Relaxed structures: NiCu

Films of NiCu with (10-10) faces were cut to different thicknesses. Each has the bulk's composition, and bare surfaces. Indices refer to the conventional cell of the ordered crystal (R-3m). On the cubic axes of the simpler crystal in which Ni and Cu aren't told apart, (10-10) is of the type {211}. The in-plane lattice was held at the bulk's, and all atoms relaxed.

The (10-10) surface of NiCu (R-3m), 3.6 Å film, spin-polarized, relaxed in PBE (GPAW):
10
Lattice="12.4309 0 0 0 2.5167 0 0 0 15.9043" pbc="T T F"
Ni 3.994 1.258 6.739
Cu 10.28 1.258 6.75
Cu 1.903 0 6.996
Ni 8.214 0 7.197
Ni 0 1.258 7.952
Cu 6.215 1.258 7.952
Ni 4.217 0 8.708
Cu 10.528 0 8.908
Cu 2.151 1.258 9.155
Ni 8.437 1.258 9.166

The (10-10) surface of NiCu (R-3m), 4.4 Å film, spin-polarized, relaxed in PBE (GPAW):
12
Lattice="12.4309 0 0 0 2.5167 0 0 0 16.6304" pbc="T T F"
Ni 3.935 1.258 6.6
Cu 10.342 1.258 6.774
Cu 1.915 0 7.192
Ni 8.307 0 7.305
Cu 6.188 1.258 7.631
Ni 12.391 1.258 8.04
Ni 4.184 0 8.59
Cu 10.386 0 8.999
Ni 8.268 1.258 9.325
Cu 2.228 1.258 9.438
Cu 6.233 0 9.856
Ni 0.209 0 10.03

The (10-10) surface of NiCu (R-3m), 5.1 Å film, spin-polarized, relaxed in PBE (GPAW):
14
Lattice="12.4309 0 0 0 2.5167 0 0 0 17.3565" pbc="T T F"
Cu 10.327 1.258 6.531
Ni 4.028 1.258 6.645
Cu 1.999 0 7.249
Ni 8.3 0 7.31
Cu 6.216 1.258 7.816
Ni 12.425 1.258 7.959
Ni 4.144 0 8.678
Cu 10.359 0 8.678
Ni 8.293 1.258 9.397
Cu 2.071 1.258 9.54
Ni 12.418 0 10.047
Cu 6.289 0 10.108
Ni 4.259 1.258 10.711
Cu 10.391 1.258 10.826

The (10-10) surface of NiCu (R-3m), 5.8 Å film, spin-polarized, relaxed in PBE (GPAW):
16
Lattice="12.4309 0 0 0 2.5167 0 0 0 18.0826" pbc="T T F"
Cu 10.325 1.258 6.599
Ni 4.004 1.258 6.696
Cu 1.937 0 7.116
Ni 8.287 0 7.273
Cu 6.217 1.258 7.856
Ni 12.39 1.258 7.983
Ni 4.187 0 8.711
Cu 10.349 0 8.761
Cu 2.082 1.258 9.322
Ni 8.244 1.258 9.372
Ni 0.041 0 10.1
Cu 6.214 0 10.227
Ni 4.143 1.258 10.809
Cu 10.494 1.258 10.966
Ni 8.427 0 11.387
Cu 2.106 0 11.484
